Crystal record: Co2PtAl3 (P3m1)

This crystal was modelled from Co2CuAl3 (P3m1; itself made from Al by substitution) by replacing Cu by Pt.

VASP relaxed the cell in PBEsol, with PBE PAW potentials (Al, Co, Pt), a 500 eV cutoff, Gaussian smearing of 0.1 eV. A copy was also relaxed with the machine-learned potential SevenNet-0.

Computing times, on virtual CPUs of a shared Intel Xeon server
Method | k-points | One run
PBEsol (VASP) | 16×16×3 | not given
v2-sregTM (VASP) | 16×16×3 | not given
TPSS (Quantum ESPRESSO) | 16×16×3 | 37 min on 16 CPUs
SevenNet-0 | n/a | under 1 s on 1 CPU
PBEsol+DMFT (w2dynamics) | 22×22×4 | not given
One run is the wall time to compute the 6-atom cell from scratch, at fixed geometry with those k-points, plus any analysis of its bands, orbitals and charges, which differs between methods. DMFT's k-points and times are for primitive cells, which can have fewer atoms, and one run covers its bands and all the iterations of its loop.

The anisotropy is the energy with the spins across an axis, as a mean over such directions, less that with them along it. Here that axis is the crystal's main axis of symmetry. It is the spin-orbit part alone, with no dipolar or shape energy, for a perfectly ordered crystal at 0 K, from the magnetic force theorem on a finer k-mesh than the one listed (in the first method, 27×27×5). In tests on 17 metals, PBEsol gave the measured sign for 16, but came within a factor of two for only 10. Bulk Co2PtAl3 was computed with parallel spins. At its relaxed geometry under PBEsol, the lower of two antiparallel starts ends within 15 meV per magnetic atom, so the true order is left open.

data_Co2PtAl3
_symmetry_space_group_name_H-M 'P3m1'
_symmetry_Int_Tables_number 156
_cell_length_a 2.754
_cell_length_b 2.754
_cell_length_c 12.501
_cell_angle_alpha 90
_cell_angle_beta 90
_cell_angle_gamma 120
loop_
_atom_site_label
_atom_site_fract_x
_atom_site_fract_y
_atom_site_fract_z
Al1 0 0 0.9762
Al2 0.3333 0.6667 0.1631
Al3 0.6667 0.3333 0.3463
Co1 0.3333 0.6667 0.681
Co2 0.6667 0.3333 0.8243
Pt1 0 0 0.509

Property | Method and value
Formation energy (eV/atom) | PBEsol gives −0.092, SevenNet-0 gives −0.188
Spin moment per atom (μB) | PBEsol gives 0.53
Volume per atom (Å³) | PBEsol gives 13.69, SevenNet-0 gives 14.49
Magnetocrystalline anisotropy (positive for an easy axis), in meV/atom | PBEsol gives 0.050

It has no band gap in PBEsol, and the states at the Fermi level are mainly Co d. OFR2 in the program VASP has no result, as it failed a test of convergence. Dynamical mean-field theory (PBEsol+DMFT in w2dynamics; U = 7.3 eV and J = 0.88 eV on Co d) describes the paramagnet at 600 K. Such results depend on U and J. The paramagnet is a metal whose quasiparticles are damped, so its mass enhancement is rough. It has a mass enhancement of 2.5 and unscreened d moments of up to 1.3 μB.

At 0 K, SevenNet-0 finds no imaginary vibration in a supercell of 24 atoms.